Relaxed structures: TaNb2N3

One point defect at a time was put into TaNb2N3: Ta vacancy; Nb-on-Ta antisite; N interstitial. The perfect cell has 24 atoms. Its lattice was held, and the atoms relaxed.

A neutral Ta vacancy in TaNb2N3 (P-6m2), 24-atom cell, relaxed in r2SCAN:
{"group": "P-6m2", "cell": {"a": 5.894, "c": 8.641}, "sites": [["N", "1e", "2/3", "1/3", 0], ["N", "2i", "2/3", "1/3", 0.3416], ["N", "3j", 0.165, 0.3299, 0], ["N", "6n", 0.1755, 0.351, 0.3324], ["Nb", "2g", 0, 0, 0.1799], ["Nb", "6n", 0.0031, 0.5016, 0.1667], ["Ta", "3k", 0.0143, 0.5071, 0.5]]}

A neutral Nb-on-Ta antisite in TaNb2N3 (P-6m2), 24-atom cell, relaxed in r2SCAN:
{"group": "P-6m2", "cell": {"a": 5.894, "c": 8.641}, "sites": [["N", "1e", "2/3", "1/3", 0], ["N", "2i", "2/3", "1/3", 0.3351], ["N", "3j", 0.1666, 0.3333, 0], ["N", "6n", 0.1679, 0.3359, 0.3342], ["Nb", "1b", 0, 0, 0.5], ["Nb", "2g", 0, 0, 0.167], ["Nb", "6n", 0.0001, 0.5, 0.1665], ["Ta", "3k", 0.001, 0.5005, 0.5]]}

A neutral N interstitial in TaNb2N3 (P-6m2), 24-atom cell, relaxed in r2SCAN:
25
Lattice="5.8943 0 0 -2.9471 5.1046 0 0 0 8.6406" pbc="T T T"
N 1.433 0.852 0.021
N 4.38 0.85 0.053
N -0.046 3.41 0.055
N 2.913 3.41 0.055
Nb -0.031 1.704 1.466
Nb 2.897 1.704 1.466
Nb -1.514 4.265 1.463
Nb 1.433 4.253 1.465
N 1.433 0.849 2.935
N 4.38 0.843 2.9
N -0.041 3.415 2.9
N 2.907 3.415 2.9
Ta -0.111 1.736 4.302
Ta 2.977 1.736 4.302
Ta 1.433 4.213 4.35
Ta -1.514 4.266 4.357
N 0.769 0.66 5.774
N 2.097 0.66 5.774
N 4.38 0.873 5.762
N -0.042 3.342 5.762
N 2.908 3.342 5.762
Nb 1.433 4.23 7.227
Nb -1.514 4.29 7.207
Nb -0.115 1.733 7.275
Nb 2.981 1.733 7.275
